Relaxed structures: Li

The crystal structure of Li was changed from bcc to hcp, fcc or R-3m. The composition was held, and the atoms and the lattice relaxed within each structure's symmetry.

Li (Im-3m), relaxed in MS2 (GPAW) (doubtful: the k-mesh, or the interpolation on it, may be too coarse):
{"group": "Im-3m", "cell": {"a": 3.43}, "sites": [["Li", "2a", 0, 0, 0]]}

Li (Im-3m), relaxed in BLYP (SIESTA) (doubtful: the k-mesh, or the interpolation on it, may be too coarse):
{"group": "Im-3m", "cell": {"a": 3.399}, "sites": [["Li", "2a", 0, 0, 0]]}

Li (P63/mmc), relaxed in BLYP (SIESTA):
{"group": "P6_3/mmc", "cell": {"a": 3.004, "c": 5.003}, "sites": [["Li", "2c", "1/3", "2/3", 0.25]]}

Li (Fm-3m), relaxed in MS2 (GPAW) (doubtful: the k-mesh, or the interpolation on it, may be too coarse):
{"group": "Fm-3m", "cell": {"a": 4.305}, "sites": [["Li", "4a", 0, 0, 0]]}

Li (Fm-3m), relaxed in BLYP (SIESTA) (doubtful: the k-mesh, or the interpolation on it, may be too coarse):
{"group": "Fm-3m", "cell": {"a": 4.269}, "sites": [["Li", "4a", 0, 0, 0]]}

Li (R-3m), relaxed in PBEsol (Quantum ESPRESSO):
{"group": "R-3m", "cell": {"a": 3.047, "c": 22.669}, "sites": [["Li", "3a", 0, 0, 0], ["Li", "6c", 0, 0, 0.2222]]}

Li (R-3m), relaxed in BLYP (SIESTA):
{"group": "R-3m", "cell": {"a": 3.012, "c": 22.362}, "sites": [["Li", "3a", 0, 0, 0], ["Li", "6c", 0, 0, 0.2223]]}
